Monoclinic La2Pd3PtAgGa3 from first principles

La2Pd3PtAgGa3 was modelled from La2Pd4AgGa3 (P-4m2) by replacing 25% of the Pd by Pt in an ordered pattern.

Method
Structure relaxed by PBEsol in our DFT code. Also run on that structure: the hybrid HSE06 (our DFT code). Relaxed separately: the machine-learned potential PET-OMat-S.

Computing times, on virtual CPUs of a shared AMD EPYC server
Method | k-points | One run
PBEsol (our DFT code) | 5×5×5 | 2.4 min on 2 CPUs
r2SCAN (VASP) | 5×5×5 | not given
mBEEF (VASP) | 5×5×5 | not given
HSE06 (our DFT code) | 5×5×5 | 2.6 min on 16 CPUs
PET-OMat-S | n/a | under 1 s on 1 CPU
One run is the wall time to compute the 20-atom cell from scratch, at fixed geometry with those k-points, plus any analysis of its bands, orbitals and charges, which differs between methods.

HSE06 tends to make a metal's bands too wide and its moments too large, so a GGA is often nearer to measurement. The density of states is a broadened average over interpolated bands, and can be 20% or more from the value at the Fermi level itself.

Structure
Monoclinic, Cm (No. 8), with a = 8.179 Å, b = 8.262 Å, c = 12.105 Å, β = 109.7°
Ga 2a (0.249, 0, 0.5010), 2a (0.751, 0, 0.5004), 4b (0.437, 0.250, 0.8732), 2a (0.313, 0, 0.1261), 2a (0.813, 0, 0.1264)
Pd 2a (0.000, 0, 0.9991), 4b (0.251, 0.250, 0.0009), 4b (0.327, 0.251, 0.6538), 2a (0.422, 0, 0.3452)
Pt 2a (0.499, 0, 0.9986), 2a (0.923, 0, 0.3457)
Ag 4b (1/2, 0.246, 0.4999)
La 4b (0.128, 0.250, 0.2553), 2a (0.622, 0, 0.7459), 2a (0.124, 0, 0.7456)

Properties
Property | Method and value
Formation energy (eV/atom) | PBEsol gives −0.760, PET-OMat-S gives −0.773
Volume per atom (Å³) | PBEsol gives 19.25, PET-OMat-S gives 20.24
Bulk modulus (GPa) | PET-OMat-S gives 89
Density of states within 0.4 eV of E_F (states/eV per atom) | PBEsol gives 0.58, HSE06 gives 0.46

It has no band gap in PBEsol. It has none in HSE06 either.

Stability
At 0 K, PET-OMat-S finds no imaginary vibration in a supercell of 80 atoms.